Relaxed structures: MgLa2Zn

In MgLa2Zn, every La atom was replaced by Sr, Y or Lu. Each began in the structure of MgLa2Zn, and the atoms and the lattice relaxed within its symmetry.

MgLa2Zn (P4/mmm), relaxed in vdW-DF2 (VASP):
{"group": "P4/mmm", "cell": {"a": 3.933, "c": 7.957}, "sites": [["La", "2g", 0, 0, 0.2633], ["Mg", "1c", 0.5, 0.5, 0], ["Zn", "1d", 0.5, 0.5, 0.5]]}

MgLa2Zn (P4/mmm), relaxed in HSE06 (our DFT code):
{"group": "P4/mmm", "cell": {"a": 3.84, "c": 7.936}, "sites": [["La", "2g", 0, 0, 0.2769], ["Mg", "1c", 0.5, 0.5, 0], ["Zn", "1d", 0.5, 0.5, 0.5]]}

MgSr2Zn (P4/mmm), relaxed in vdW-DF2 (VASP):
{"group": "P4/mmm", "cell": {"a": 4.076, "c": 8.296}, "sites": [["Mg", "1c", 0.5, 0.5, 0], ["Sr", "2g", 0, 0, 0.2658], ["Zn", "1d", 0.5, 0.5, 0.5]]}

MgSr2Zn (P4/mmm), relaxed in r2SCAN (our DFT code):
{"group": "P4/mmm", "cell": {"a": 3.98, "c": 8.307}, "sites": [["Mg", "1c", 0.5, 0.5, 0], ["Sr", "2g", 0, 0, 0.2751], ["Zn", "1d", 0.5, 0.5, 0.5]]}

MgSr2Zn (P4/mmm), relaxed in HSE06 (our DFT code):
{"group": "P4/mmm", "cell": {"a": 3.955, "c": 8.611}, "sites": [["Mg", "1c", 0.5, 0.5, 0], ["Sr", "2g", 0, 0, 0.2728], ["Zn", "1d", 0.5, 0.5, 0.5]]}

MgY2Zn (P4/mmm), relaxed in vdW-DF2 (VASP):
{"group": "P4/mmm", "cell": {"a": 3.698, "c": 7.618}, "sites": [["Mg", "1c", 0.5, 0.5, 0], ["Y", "2g", 0, 0, 0.2667], ["Zn", "1d", 0.5, 0.5, 0.5]]}

MgY2Zn (P4/mmm), relaxed in r2SCAN (our DFT code):
{"group": "P4/mmm", "cell": {"a": 3.634, "c": 7.62}, "sites": [["Mg", "1c", 0.5, 0.5, 0], ["Y", "2g", 0, 0, 0.2756], ["Zn", "1d", 0.5, 0.5, 0.5]]}

MgY2Zn (P4/mmm), relaxed in HSE06 (our DFT code):
{"group": "P4/mmm", "cell": {"a": 3.592, "c": 7.904}, "sites": [["Mg", "1c", 0.5, 0.5, 0], ["Y", "2g", 0, 0, 0.2763], ["Zn", "1d", 0.5, 0.5, 0.5]]}

MgLu2Zn (P4/mmm), relaxed in vdW-DF2 (VASP):
{"group": "P4/mmm", "cell": {"a": 3.628, "c": 7.419}, "sites": [["Lu", "2g", 0, 0, 0.2668], ["Mg", "1c", 0.5, 0.5, 0], ["Zn", "1d", 0.5, 0.5, 0.5]]}

MgLu2Zn (P4/mmm), relaxed in r2SCAN (our DFT code):
{"group": "P4/mmm", "cell": {"a": 3.551, "c": 7.35}, "sites": [["Lu", "2g", 0, 0, 0.2742], ["Mg", "1c", 0.5, 0.5, 0], ["Zn", "1d", 0.5, 0.5, 0.5]]}

MgLu2Zn (P4/mmm), relaxed in HSE06 (our DFT code):
{"group": "P4/mmm", "cell": {"a": 3.522, "c": 7.759}, "sites": [["Lu", "2g", 0, 0, 0.2762], ["Mg", "1c", 0.5, 0.5, 0], ["Zn", "1d", 0.5, 0.5, 0.5]]}

MgLu2Zn (P4/mmm), held on the lattice of MgLa2Zn, relaxed in PBEsol (our DFT code):
{"group": "P4/mmm", "cell": {"a": 3.774, "c": 7.679}, "sites": [["Lu", "2g", 0, 0, 0.2804], ["Mg", "1c", 0.5, 0.5, 0], ["Zn", "1d", 0.5, 0.5, 0.5]]}

MgLu2Zn (P4/mmm), held on the lattice of MgLa2Zn, relaxed in vdW-DF2 (VASP):
{"group": "P4/mmm", "cell": {"a": 3.932, "c": 7.966}, "sites": [["Lu", "2g", 0, 0, 0.2752], ["Mg", "1c", 0.5, 0.5, 0], ["Zn", "1d", 0.5, 0.5, 0.5]]}

MgLu2Zn (P4/mmm), held on the lattice of MgLa2Zn, relaxed in r2SCAN (our DFT code):
{"group": "P4/mmm", "cell": {"a": 3.836, "c": 7.843}, "sites": [["Lu", "2g", 0, 0, 0.2804], ["Mg", "1c", 0.5, 0.5, 0], ["Zn", "1d", 0.5, 0.5, 0.5]]}

MgLu2Zn (P4/mmm), held on the lattice of MgLa2Zn, relaxed in HSE06 (our DFT code):
{"group": "P4/mmm", "cell": {"a": 3.841, "c": 7.931}, "sites": [["Lu", "2g", 0, 0, 0.2784], ["Mg", "1c", 0.5, 0.5, 0], ["Zn", "1d", 0.5, 0.5, 0.5]]}
